Crystal record: CaPb2Sb2 (P-3m1)

This crystal was derived from CaMg2Sb2 (P-3m1) by replacing Mg by Pb.

How was it computed?
PBEsol: plane-wave DFT (VASP), gave the structure
PET-MAD-S 1.6: machine-learned potential, relaxed for itself

Computing times, on virtual CPUs of a shared server
Method | k-points | One run
PBEsol (VASP) | 10×10×6 | 3.7 min on 1 CPU
LAK (VASP) | 10×10×6 | 15 min on 4 CPUs
PET-MAD-S 1.6 | n/a | under 1 s on 1 CPU
One run is the wall time to compute the 5-atom cell from scratch, at fixed geometry with those k-points, plus any analysis of its bands, orbitals and charges, which differs between methods.

The cell's proportions changed by 24% as it relaxed. The density of states is a broadened average over interpolated bands, and can be 20% or more from the value at the Fermi level itself.

Where are the atoms?
The crystal is trigonal (P-3m1). Its primitive cell in fractional coordinates:
a, b, c = 5.28, 5.28, 6.827 Å; α, β, γ = 90°, 90°, 120°
Pb 0.6667 0.3333 0.327
Pb 0.3333 0.6667 0.673
Ca 0 0 0
Sb 0.3333 0.6667 0.2133
Sb 0.6667 0.3333 0.7867

What does the calculation predict?
Property | PBEsol | PET-MAD-S 1.6
Formation energy (eV/atom) | −0.278 | −0.381
Volume per atom (Å³) | 32.96 | 33.99
Bulk modulus (GPa) | 38 | n/a
Density of states at E_F (states/eV per atom) | 0.29 | n/a
Shear modulus (GPa) | 5 | n/a
Highest phonon at Γ (cm⁻¹) | 119 | 119

It has no band gap in PBEsol, and the states at the Fermi level are mainly Sb p and Pb p. With 13×13×7 k-points in place of 10×10×6, PBEsol gives a density of states at E_F of 0.32 states/eV per atom.

What is known of its stability?
At 0 K, PBEsol finds no imaginary vibration at the zone centre, though PET-MAD-S 1.6 finds almost no stiffness against one strain.